Crystal record: Cs2CaS2 (Ibam)

This crystal was derived from Cs2CaSe2 (Ibam) by replacing Se by S.

How was it computed?
Our DFT code relaxed the cell in r2SCAN, with our DFT code's soft PAW datasets, plane waves to 500 eV, Gaussian smearing of 0.02 eV. That geometry also served for the hybrid HSE06 (our DFT code). A copy was also relaxed with PBEsol (our DFT code).

Computing times, on virtual CPUs of a shared AMD EPYC server
Method | k-points | One run
r2SCAN (our DFT code) | 5×5×5 | 66 s on 1 CPU
PBEsol (our DFT code) | 5×5×5 | 53 s on 1 CPU
revTPSS (VASP) | 5×5×5 | not given
LMBJ (VASP) | 5×5×5 | not given
DD-PBE0 (VASP) | 3×3×3 | not given
HSE06 (our DFT code) | 3×3×3 | 33 s on 2 CPUs
One run is the wall time to compute the 10-atom cell from scratch, at fixed geometry with those k-points, plus any analysis of its bands, orbitals and charges, which differs between methods. One run of DD-PBE0 (VASP) leaves out the run for its permittivity.

The formation energy's elemental references include the S8 molecule.

Where are the atoms?
The crystal is orthorhombic (Ibam). Its primitive cell in POSCAR format:
Cs2CaS2
1.0
-3.8573 6.9416 3.5575
3.8573 -6.9416 3.5575
3.8573 6.9416 -3.5575
Ca S Cs
2 4 4
Direct
0.75 0.75 0
0.25 0.25 0
0.6008 0.6943 0.2951
0.3992 0.3057 0.7049
0.8992 0.1943 0.0935
0.1008 0.8057 0.9065
0.8492 0.6408 0.49
0.1508 0.3592 0.51
0.6508 0.1408 0.7917
0.3492 0.8592 0.2083

What is known of its stability?
At 0 K, r2SCAN finds no imaginary vibration at the zone centre.

What does the calculation predict?
Property | Method and value
Band gap (eV) | r2SCAN gives 3.08, HSE06 gives 3.49, PBEsol gives 2.55
Formation energy (eV/atom) | r2SCAN gives −1.692, PBEsol gives −1.479
Volume per atom (Å³) | r2SCAN gives 38.10, PBEsol gives 36.46
Bulk modulus (GPa) | PBEsol gives 20

In r2SCAN the gap is indirect; the valence edge is mainly S p; the conduction edge is mainly Cs s and S s. The hybrid DD-PBE0 in the program VASP disagrees on the band gap, giving 4.53 eV.